Relaxed structures: CdHgSeTe

In CdHgSeTe, one Cd atom in 9 was replaced by Cu or Ga. All runs used one cell of 36 atoms, in which the atoms and the lattice relaxed.

Cu substituting for Cd in CdHgSeTe (P3m1), 1 in 9, relaxed in PBEsol (Quantum ESPRESSO):
{"group": "R3m", "cell": {"a": 13.264, "c": 21.869}, "sites": [["Cd", "3a", 0, 0, 0.5051], ["Cd", "3a", 0, 0, 0.8402], ["Cd", "18c", 0.0011, 0.3307, 0.1719], ["Cu", "3a", 0, 0, 0.1732], ["Hg", "9b", 0.108, 0.216, 0.327], ["Hg", "9b", 0.1101, 0.5551, 0.3276], ["Hg", "9b", 0.1108, 0.2216, 0.0001], ["Se", "3a", 0, 0, 0.2814], ["Se", "3a", 0, 0, 0.6249], ["Se", "3a", 0, 0, 0.9594], ["Se", "18c", 0.0016, 0.3335, 0.9588], ["Te", "9b", 0.1022, 0.2043, 0.1281], ["Te", "9b", 0.1106, 0.5553, 0.1229], ["Te", "9b", 0.1111, 0.5555, 0.4566]]}

Ga substituting for Cd in CdHgSeTe (P3m1), 1 in 9, relaxed in PBEsol (Quantum ESPRESSO):
{"group": "R3m", "cell": {"a": 13.409, "c": 21.778}, "sites": [["Cd", "3a", 0, 0, 0.5056], ["Cd", "3a", 0, 0, 0.8383], ["Cd", "18c", 0.0003, 0.334, 0.506], ["Ga", "3a", 0, 0, 0.1732], ["Hg", "9b", 0.1077, 0.5539, 0.9925], ["Hg", "9b", 0.1099, 0.2199, 0.9937], ["Hg", "9b", 0.1106, 0.2211, 0.6614], ["Se", "3a", 0, 0, 0.2855], ["Se", "3a", 0, 0, 0.6262], ["Se", "3a", 0, 0, 0.9594], ["Se", "18c", 0.0014, 0.3344, 0.6269], ["Te", "9b", 0.1055, 0.2109, 0.1275], ["Te", "9b", 0.1109, 0.2217, 0.4567], ["Te", "9b", 0.111, 0.5555, 0.458]]}
